Crystal record: Nb2SnSiAs2 (P21/m)

Nb2SnSiAs2 was derived from NbGeAs (P4/nmm) by replacing Ge by Sn, then making a 2 + 2 superlattice of Sn and Si (100) planes (on the ordered crystal's own axes).

Method
Structure relaxed by r2SCAN in the program VASP. Relaxed separately: PBEsol (VASP) and the machine-learned potential PET-OMat-S.

Computing times, on virtual CPUs of a shared Intel Xeon server
Method | k-points | One run
r2SCAN (VASP) | 9×5×5 | 3.6 min on 4 CPUs
PBEsol (VASP) | 9×5×5 | 4.1 min on 2 CPUs
MGGAC (VASP) | 9×5×5 | 1.8 min on 8 CPUs
PET-OMat-S | n/a | under 1 s on 1 CPU
One run is the wall time to compute the 12-atom cell from scratch, at fixed geometry with those k-points, plus any analysis of its bands, orbitals and charges, which differs between methods.

The density of states is a broadened average over interpolated bands, and can be 20% or more from the value at the Fermi level itself.

Structure
data_Nb2SnSiAs2
_symmetry_space_group_name_H-M 'P21/m'
_symmetry_Int_Tables_number 11
_cell_length_a 7.352
_cell_length_b 3.648
_cell_length_c 8.04
_cell_angle_alpha 90
_cell_angle_beta 90.59
_cell_angle_gamma 90
loop_
_atom_site_label
_atom_site_fract_x
_atom_site_fract_y
_atom_site_fract_z
Si1 0.6067 0.75 0.0017
Sn1 0.1406 0.75 0.0013
As1 0.6251 0.25 0.6072
As2 0.1238 0.25 0.6154
Nb1 0.6144 0.25 0.2621
Nb2 0.1321 0.25 0.2726

Properties
Method | Formation energy (eV/atom) | Volume per atom (Å³) | Bulk modulus (GPa) | Density of states within 0.4 eV of E_F (states/eV per atom)
r2SCAN | −0.384 | 17.97 | n/a | 0.28
PBEsol | −0.411 | 17.56 | n/a | 0.31
PET-OMat-S | −0.323 | 18.24 | 127 | n/a

It has no band gap in r2SCAN, and the states at the Fermi level are mainly Nb d.

Stability
At 0 K, PET-OMat-S finds no imaginary vibration in a supercell of 24 atoms.